Relaxed structures: SnTaO3

In SnTaO3, one Sn atom in 6 (site 2 of 2) was replaced by Al, Ga or In. All runs used one cell of 30 atoms, in which the atoms and the lattice relaxed.

Al substituting for Sn (site 2 of 2) in SnTaO3 (C2), 1 in 6, spin-polarized, relaxed in r2SCAN:
30
Lattice="1.1657 -4.5687 6.7634 1.1657 4.5687 6.7634 -7.9772 4.5687 -0.1313" pbc="T T T"
O -5.564 2.979 1.844
O 0.269 0.215 2.174
O -2.385 1.17 2.323
Ta -6.063 4.581 3.141
Ta -3.408 0.012 3.447
Ta -0.747 1.454 3.36
O -6.577 3 4.237
O -7.086 5.738 4.266
O -4.539 1.212 4.386
O -4.472 4.704 4.413
O -1.762 0.215 4.545
O -1.247 2.984 4.507
Sn -6.816 2.981 6.582
Sn -4.152 4.518 6.676
Al -4.152 7.509 6.676
Sn -1.569 -0.105 6.802
Sn -1.489 2.981 6.77
O -3.833 4.704 8.939
O 0.92 -1.584 8.976
O -1.221 0.221 9.022
O 1.463 1.146 8.982
O -3.766 1.212 8.966
O -1.728 3 9.115
Ta -4.909 6.029 9.898
Ta 0.419 -0.011 10.123
Ta -2.231 1.46 10.217
O -5.918 4.79 11.093
O -0.625 1.146 11.264
O -2.741 2.979 11.508
Sn -5.57 4.464 13.314

Al substituting for Sn (site 2 of 2) in SnTaO3 (C2), 1 in 6, spin-polarized, relaxed in PBEsol:
30
Lattice="1.1866 -4.5699 6.7633 1.1866 4.5699 6.7633 -7.963 4.5699 -0.1584" pbc="T T T"
O -5.548 2.982 1.833
O 0.289 0.225 2.166
O -2.359 1.159 2.304
Ta -6.04 4.578 3.12
Ta -3.391 0.008 3.433
Ta -0.734 1.454 3.355
O -6.553 3.001 4.222
O -7.071 5.729 4.248
O -4.532 1.197 4.382
O -4.464 4.716 4.403
O -1.757 0.225 4.544
O -1.23 2.986 4.503
Sn -6.782 2.986 6.549
Sn -4.122 4.529 6.658
Al -4.122 7.506 6.658
Sn -1.546 -0.097 6.792
Sn -1.462 2.986 6.766
O -3.712 1.197 8.933
O -3.78 4.716 8.913
O 0.949 -1.584 8.97
O -1.176 0.23 9.004
O 1.508 1.132 8.973
O -1.691 3.001 9.094
Ta -4.864 6.029 9.881
Ta 0.453 -0.015 10.119
Ta -2.194 1.459 10.198
O -5.881 4.8 11.075
O -0.602 1.132 11.264
O -2.697 2.982 11.482
Sn -5.512 4.473 13.287

Ga substituting for Sn (site 2 of 2) in SnTaO3 (C2), 1 in 6, spin-polarized, relaxed in r2SCAN:
30
Lattice="1.0681 -4.5906 6.8137 1.0681 4.5906 6.8137 -7.9508 4.5906 -0.0225" pbc="T T T"
O 0.243 0.223 2.22
O -5.578 3.003 2.192
O -2.383 1.142 2.32
Ta -6.086 4.579 3.342
Ta -3.447 -0.012 3.441
Ta -0.791 1.467 3.403
O -4.524 1.175 4.49
O -6.621 3.007 4.498
O -1.314 2.999 4.545
O -4.483 4.792 4.547
O -7.15 5.732 4.463
O -1.826 0.223 4.587
Sn -1.665 -0.097 6.841
Sn -6.882 2.989 6.765
Sn -1.583 2.989 6.833
Sn -4.232 4.585 6.799
Ga -4.232 7.504 6.799
Sn -6.8 9.085 6.756
O -3.982 4.792 9.05
O 0.8 -1.592 9.075
O -1.338 0.227 9.063
O 1.335 1.148 9.102
O -3.941 1.175 9.107
O -1.844 3.007 9.099
Ta 0.277 -0.015 10.217
Ta -5.025 6.074 10.16
Ta -2.371 1.484 10.251
O -0.781 1.148 11.331
O -6.059 4.818 11.348
O -2.887 3.003 11.405

Ga substituting for Sn (site 2 of 2) in SnTaO3 (C2), 1 in 6, spin-polarized, relaxed in PBEsol:
30
Lattice="1.0886 -4.5914 6.8127 1.0886 4.5914 6.8127 -7.9556 4.5914 -0.0457" pbc="T T T"
O 0.264 0.24 2.211
O -5.582 3.008 2.17
O -2.363 1.131 2.304
Ta -6.08 4.581 3.322
Ta -3.438 -0.011 3.43
Ta -0.782 1.467 3.399
O -7.156 5.723 4.448
O -4.529 1.165 4.483
O -6.607 3.011 4.478
O -1.294 3.004 4.542
O -4.487 4.807 4.539
O -1.827 0.24 4.586
Sn -6.784 9.077 6.731
Sn 1.083 -1.607 6.786
Sn -1.646 -0.105 6.834
Sn -1.558 2.984 6.824
Sn -4.215 4.561 6.782
Ga -4.215 7.5 6.782
O -1.299 0.243 9.048
O -3.943 4.807 9.025
O 0.819 -1.587 9.069
O 1.378 1.137 9.09
O -3.901 1.165 9.082
O -1.823 3.011 9.087
Ta -4.998 6.075 10.138
Ta 0.307 -0.012 10.211
Ta -2.343 1.483 10.239
O -0.764 1.137 11.332
O -6.043 4.834 11.329
O -2.849 3.008 11.395

In substituting for Sn (site 2 of 2) in SnTaO3 (C2), 1 in 6, spin-polarized, relaxed in r2SCAN:
30
Lattice="1.0229 -4.6074 6.8619 1.0229 4.6074 6.8619 -7.9581 4.6074 0.0308" pbc="T T T"
O 0.221 0.222 2.264
O -2.398 1.135 2.337
O -5.602 3 2.339
Ta -0.815 1.472 3.436
Ta -6.122 4.579 3.459
O -1.851 0.222 4.608
O -4.528 1.136 4.552
O -6.649 3.002 4.619
O -1.336 3.006 4.58
O -4.501 4.814 4.614
O -7.19 5.742 4.566
Sn 1.02 -1.582 6.853
Sn -1.625 -0.015 6.872
Sn -1.627 3.025 6.881
Sn -4.283 4.57 6.882
Sn 1.018 4.592 6.862
In -4.283 7.624 6.882
O -1.393 0.233 9.121
O -1.916 3.002 9.146
O 0.729 -1.602 9.154
O -4.037 1.136 9.213
O 1.281 1.135 9.195
O -4.064 4.814 9.151
Ta 0.208 -0.021 10.298
Ta -2.448 1.471 10.304
Ta -2.443 4.579 10.306
Ta -5.094 6.078 10.323
O -0.865 1.135 11.401
O -2.963 3 11.426
O -6.149 4.841 11.506

In substituting for Sn (site 2 of 2) in SnTaO3 (C2), 1 in 6, spin-polarized, relaxed in PBEsol:
30
Lattice="1.0348 -4.6117 6.8625 1.0348 4.6117 6.8625 -7.9641 4.6117 0.0179" pbc="T T T"
O 0.241 0.241 2.258
O -2.379 1.119 2.32
O -5.614 3.009 2.331
Ta -0.81 1.472 3.434
Ta -6.121 4.584 3.452
O -4.538 1.124 4.549
O -1.861 0.241 4.61
O -6.636 3.008 4.613
O -1.318 3.012 4.579
O -4.51 4.841 4.618
O -7.205 5.731 4.567
Sn 1.025 -1.583 6.854
Sn -1.619 -0.017 6.867
Sn -1.61 3.029 6.877
Sn -4.275 4.548 6.874
Sn 1.034 4.595 6.864
In -4.275 7.6 6.874
O -1.367 0.252 9.111
O -1.913 3.008 9.136
O -4.039 4.841 9.131
O 0.733 -1.6 9.152
O -4.011 1.124 9.2
O 1.311 1.122 9.186
Ta 0.225 -0.02 10.297
Ta -2.433 1.473 10.298
Ta -2.428 4.584 10.297
Ta -5.081 6.084 10.313
O -0.861 1.122 11.407
O -2.935 3.009 11.418
O -6.148 4.864 11.501
